Trigonal V2Hf2S7Se from first principles

V2Hf2S7Se was built from V2Sn2S7Se (P3m1; itself made from SnS2 by substitution) by replacing Sn by Hf.

We optimised the atoms and lattice with plane-wave PBE+D3(BJ) in our DFT code, keeping the symmetry. We then ran r2SCAN (our DFT code) and LDA (VASP) on the result.

Computing times, on virtual CPUs of a shared Intel Xeon (Granite Rapids) server
Method | k-points | One run
PBE+D3(BJ) (our DFT code) | 11×11×2 | 2 min on 6 CPUs
LDA (VASP) | 11×11×2 | not given
r2SCAN (our DFT code) | 11×11×2 | 2.5 min on 4 CPUs
One run is the wall time to compute the 12-atom cell from scratch, at fixed geometry with those k-points, plus any analysis of its bands, orbitals and charges, which differs between methods.

The density of states is a broadened average over interpolated bands, and can be 20% or more from the value at the Fermi level itself. The formation energy's elemental references include the S8 molecule. Bulk V2Hf2S7Se was computed with parallel spins. At its relaxed geometry under PBE+D3(BJ), the lower of two antiparallel starts ends within 15 meV per magnetic atom, so the true order is left open.

The crystal is trigonal (P3m1). Its primitive cell in POSCAR format:
V2Hf2S7Se
1.0
1.727 0 2.9912
1.727 0 -2.9912
0 22.4659 0
S V Se Hf
7 2 1 2
Direct
0.6667 0.3333 0.0568
0 0 0.1778
0.6667 0.3333 0.3134
0 0 0.4376
0.6667 0.3333 0.5732
0 0 0.6939
0.6667 0.3333 0.813
0.3333 0.6667 0.9998
0.3333 0.6667 0.7531
0 0 0.9303
0.3333 0.6667 0.2457
0.3333 0.6667 0.5054

Formation energy (eV/atom): PBE+D3(BJ) gives −1.239
Spin moment per atom (μB): PBE+D3(BJ) gives 0.17, r2SCAN gives 0.17, LDA gives 0.16
Volume per atom (Å³): PBE+D3(BJ) gives 19.34
Density of states within 0.4 eV of E_F (states/eV per atom): PBE+D3(BJ) gives 0.40, r2SCAN gives 0.34, LDA gives 0.46

It has no band gap in PBE+D3(BJ), and the states at the Fermi level are mainly V d and S p.